Relaxed structures: ZrRuRhGa

In ZrRuRhGa, every Zr atom was replaced by Sc, Nb, Hf or Ta. Each began in the structure of ZrRuRhGa, and the atoms and the lattice relaxed within its symmetry.

ZrRuRhGa (F-43m), relaxed in TPSS (VASP):
{"group": "F-43m", "cell": {"a": 6.268}, "sites": [["Ga", "4b", 0, 0, 0.5], ["Rh", "4d", 0.25, 0.25, 0.75], ["Ru", "4c", 0.25, 0.25, 0.25], ["Zr", "4a", 0, 0, 0]]}

ZrRuRhGa (F-43m), relaxed in MS0 (VASP):
{"group": "F-43m", "cell": {"a": 6.247}, "sites": [["Ga", "4b", 0, 0, 0.5], ["Rh", "4c", 0.25, 0.25, 0.25], ["Ru", "4d", 0.25, 0.25, 0.75], ["Zr", "4a", 0, 0, 0]]}

ScRuRhGa (F-43m), relaxed in PBEsol (VASP):
{"group": "F-43m", "cell": {"a": 6.154}, "sites": [["Ga", "4b", 0, 0, 0.5], ["Rh", "4d", 0.25, 0.25, 0.75], ["Ru", "4c", 0.25, 0.25, 0.25], ["Sc", "4a", 0, 0, 0]]}

ScRuRhGa (F-43m), relaxed in LDA (our DFT code):
{"group": "F-43m", "cell": {"a": 6.095}, "sites": [["Ga", "4b", 0, 0, 0.5], ["Rh", "4c", 0.25, 0.25, 0.25], ["Ru", "4d", 0.25, 0.25, 0.75], ["Sc", "4a", 0, 0, 0]]}

ScRuRhGa (F-43m), relaxed in TPSS (VASP):
{"group": "F-43m", "cell": {"a": 6.193}, "sites": [["Ga", "4b", 0, 0, 0.5], ["Rh", "4c", 0.25, 0.25, 0.25], ["Ru", "4d", 0.25, 0.25, 0.75], ["Sc", "4a", 0, 0, 0]]}

ScRuRhGa (F-43m), relaxed in MS0 (VASP):
{"group": "F-43m", "cell": {"a": 6.189}, "sites": [["Ga", "4b", 0, 0, 0.5], ["Rh", "4c", 0.25, 0.25, 0.25], ["Ru", "4d", 0.25, 0.25, 0.75], ["Sc", "4a", 0, 0, 0]]}

ScRuRhGa (F-43m), relaxed in HSE06 (our DFT code):
{"group": "F-43m", "cell": {"a": 6.181}, "sites": [["Ga", "4b", 0, 0, 0.5], ["Rh", "4d", 0.25, 0.25, 0.75], ["Ru", "4c", 0.25, 0.25, 0.25], ["Sc", "4a", 0, 0, 0]]}

ScRuRhGa (F-43m), relaxed in HISS (our DFT code):
{"group": "F-43m", "cell": {"a": 6.164}, "sites": [["Ga", "4b", 0, 0, 0.5], ["Rh", "4d", 0.25, 0.25, 0.75], ["Ru", "4c", 0.25, 0.25, 0.25], ["Sc", "4a", 0, 0, 0]]}

NbRuRhGa (F-43m), unstable to distortion according to a learned potential, relaxed in PBEsol (VASP):
{"group": "F-43m", "cell": {"a": 6.147}, "sites": [["Ga", "4b", 0, 0, 0.5], ["Nb", "4a", 0, 0, 0], ["Rh", "4c", 0.25, 0.25, 0.25], ["Ru", "4d", 0.25, 0.25, 0.75]]}

NbRuRhGa (F-43m), unstable to distortion according to a learned potential, relaxed in LDA (our DFT code):
{"group": "F-43m", "cell": {"a": 6.105}, "sites": [["Ga", "4b", 0, 0, 0.5], ["Nb", "4a", 0, 0, 0], ["Rh", "4c", 0.25, 0.25, 0.25], ["Ru", "4d", 0.25, 0.25, 0.75]]}

NbRuRhGa (F-43m), unstable to distortion according to a learned potential, relaxed in TPSS (VASP):
{"group": "F-43m", "cell": {"a": 6.185}, "sites": [["Ga", "4b", 0, 0, 0.5], ["Nb", "4a", 0, 0, 0], ["Rh", "4d", 0.25, 0.25, 0.75], ["Ru", "4c", 0.25, 0.25, 0.25]]}

NbRuRhGa (F-43m), unstable to distortion according to a learned potential, relaxed in MS0 (VASP):
{"group": "F-43m", "cell": {"a": 6.167}, "sites": [["Ga", "4b", 0, 0, 0.5], ["Nb", "4a", 0, 0, 0], ["Rh", "4c", 0.25, 0.25, 0.25], ["Ru", "4d", 0.25, 0.25, 0.75]]}

NbRuRhGa (F-43m), unstable to distortion according to a learned potential, relaxed in HSE06 (our DFT code):
{"group": "F-43m", "cell": {"a": 6.158}, "sites": [["Ga", "4b", 0, 0, 0.5], ["Nb", "4a", 0, 0, 0], ["Rh", "4d", 0.25, 0.25, 0.75], ["Ru", "4c", 0.25, 0.25, 0.25]]}

NbRuRhGa (F-43m), unstable to distortion according to a learned potential, relaxed in HISS (our DFT code):
{"group": "F-43m", "cell": {"a": 6.137}, "sites": [["Ga", "4b", 0, 0, 0.5], ["Nb", "4a", 0, 0, 0], ["Rh", "4d", 0.25, 0.25, 0.75], ["Ru", "4c", 0.25, 0.25, 0.25]]}

HfRuRhGa (F-43m), relaxed in PBEsol (VASP):
{"group": "F-43m", "cell": {"a": 6.197}, "sites": [["Ga", "4b", 0, 0, 0.5], ["Hf", "4a", 0, 0, 0], ["Rh", "4c", 0.25, 0.25, 0.25], ["Ru", "4d", 0.25, 0.25, 0.75]]}

HfRuRhGa (F-43m), relaxed in LDA (our DFT code):
{"group": "F-43m", "cell": {"a": 6.155}, "sites": [["Ga", "4b", 0, 0, 0.5], ["Hf", "4a", 0, 0, 0], ["Rh", "4c", 0.25, 0.25, 0.25], ["Ru", "4d", 0.25, 0.25, 0.75]]}

HfRuRhGa (F-43m), relaxed in TPSS (VASP):
{"group": "F-43m", "cell": {"a": 6.233}, "sites": [["Ga", "4b", 0, 0, 0.5], ["Hf", "4a", 0, 0, 0], ["Rh", "4c", 0.25, 0.25, 0.25], ["Ru", "4d", 0.25, 0.25, 0.75]]}

HfRuRhGa (F-43m), relaxed in MS0 (VASP):
{"group": "F-43m", "cell": {"a": 6.203}, "sites": [["Ga", "4b", 0, 0, 0.5], ["Hf", "4a", 0, 0, 0], ["Rh", "4d", 0.25, 0.25, 0.75], ["Ru", "4c", 0.25, 0.25, 0.25]]}

HfRuRhGa (F-43m), relaxed in HSE06 (our DFT code):
{"group": "F-43m", "cell": {"a": 6.226}, "sites": [["Ga", "4b", 0, 0, 0.5], ["Hf", "4a", 0, 0, 0], ["Rh", "4d", 0.25, 0.25, 0.75], ["Ru", "4c", 0.25, 0.25, 0.25]]}

HfRuRhGa (F-43m), relaxed in HISS (our DFT code):
{"group": "F-43m", "cell": {"a": 6.205}, "sites": [["Ga", "4b", 0, 0, 0.5], ["Hf", "4a", 0, 0, 0], ["Rh", "4d", 0.25, 0.25, 0.75], ["Ru", "4c", 0.25, 0.25, 0.25]]}

TaRuRhGa (F-43m), unstable to distortion according to a learned potential, relaxed in PBEsol (VASP):
{"group": "F-43m", "cell": {"a": 6.151}, "sites": [["Ga", "4b", 0, 0, 0.5], ["Rh", "4d", 0.25, 0.25, 0.75], ["Ru", "4c", 0.25, 0.25, 0.25], ["Ta", "4a", 0, 0, 0]]}

TaRuRhGa (F-43m), unstable to distortion according to a learned potential, relaxed in LDA (our DFT code):
{"group": "F-43m", "cell": {"a": 6.105}, "sites": [["Ga", "4b", 0, 0, 0.5], ["Rh", "4c", 0.25, 0.25, 0.25], ["Ru", "4d", 0.25, 0.25, 0.75], ["Ta", "4a", 0, 0, 0]]}

TaRuRhGa (F-43m), unstable to distortion according to a learned potential, relaxed in TPSS (VASP):
{"group": "F-43m", "cell": {"a": 6.186}, "sites": [["Ga", "4b", 0, 0, 0.5], ["Rh", "4d", 0.25, 0.25, 0.75], ["Ru", "4c", 0.25, 0.25, 0.25], ["Ta", "4a", 0, 0, 0]]}

TaRuRhGa (F-43m), unstable to distortion according to a learned potential, relaxed in MS0 (VASP):
{"group": "F-43m", "cell": {"a": 6.156}, "sites": [["Ga", "4b", 0, 0, 0.5], ["Rh", "4d", 0.25, 0.25, 0.75], ["Ru", "4c", 0.25, 0.25, 0.25], ["Ta", "4a", 0, 0, 0]]}

TaRuRhGa (F-43m), unstable to distortion according to a learned potential, relaxed in HSE06 (our DFT code):
{"group": "F-43m", "cell": {"a": 6.161}, "sites": [["Ga", "4b", 0, 0, 0.5], ["Rh", "4c", 0.25, 0.25, 0.25], ["Ru", "4d", 0.25, 0.25, 0.75], ["Ta", "4a", 0, 0, 0]]}

TaRuRhGa (F-43m), unstable to distortion according to a learned potential, relaxed in HISS (our DFT code):
{"group": "F-43m", "cell": {"a": 6.138}, "sites": [["Ga", "4b", 0, 0, 0.5], ["Rh", "4c", 0.25, 0.25, 0.25], ["Ru", "4d", 0.25, 0.25, 0.75], ["Ta", "4a", 0, 0, 0]]}

TaRuRhGa (F-43m), held on the lattice of ZrRuRhGa, relaxed in r2SCAN (our DFT code):
{"group": "F-43m", "cell": {"a": 6.265}, "sites": [["Ga", "4b", 0, 0, 0.5], ["Rh", "4c", 0.25, 0.25, 0.25], ["Ru", "4d", 0.25, 0.25, 0.75], ["Ta", "4a", 0, 0, 0]]}

TaRuRhGa (F-43m), held on the lattice of ZrRuRhGa, relaxed in PBEsol (VASP):
{"group": "F-43m", "cell": {"a": 6.23}, "sites": [["Ga", "4b", 0, 0, 0.5], ["Rh", "4c", 0.25, 0.25, 0.25], ["Ru", "4d", 0.25, 0.25, 0.75], ["Ta", "4a", 0, 0, 0]]}

TaRuRhGa (F-43m), held on the lattice of ZrRuRhGa, relaxed in LDA (our DFT code):
{"group": "F-43m", "cell": {"a": 6.182}, "sites": [["Ga", "4b", 0, 0, 0.5], ["Rh", "4c", 0.25, 0.25, 0.25], ["Ru", "4d", 0.25, 0.25, 0.75], ["Ta", "4a", 0, 0, 0]]}

TaRuRhGa (F-43m), held on the lattice of ZrRuRhGa, relaxed in TPSS (VASP):
{"group": "F-43m", "cell": {"a": 6.268}, "sites": [["Ga", "4b", 0, 0, 0.5], ["Rh", "4d", 0.25, 0.25, 0.75], ["Ru", "4c", 0.25, 0.25, 0.25], ["Ta", "4a", 0, 0, 0]]}

TaRuRhGa (F-43m), held on the lattice of ZrRuRhGa, relaxed in MS0 (VASP):
{"group": "F-43m", "cell": {"a": 6.247}, "sites": [["Ga", "4b", 0, 0, 0.5], ["Rh", "4d", 0.25, 0.25, 0.75], ["Ru", "4c", 0.25, 0.25, 0.25], ["Ta", "4a", 0, 0, 0]]}

TaRuRhGa (F-43m), held on the lattice of ZrRuRhGa, relaxed in HSE06 (our DFT code):
{"group": "F-43m", "cell": {"a": 6.246}, "sites": [["Ga", "4b", 0, 0, 0.5], ["Rh", "4c", 0.25, 0.25, 0.25], ["Ru", "4d", 0.25, 0.25, 0.75], ["Ta", "4a", 0, 0, 0]]}

TaRuRhGa (F-43m), held on the lattice of ZrRuRhGa, relaxed in HISS (our DFT code):
{"group": "F-43m", "cell": {"a": 6.228}, "sites": [["Ga", "4b", 0, 0, 0.5], ["Rh", "4c", 0.25, 0.25, 0.25], ["Ru", "4d", 0.25, 0.25, 0.75], ["Ta", "4a", 0, 0, 0]]}
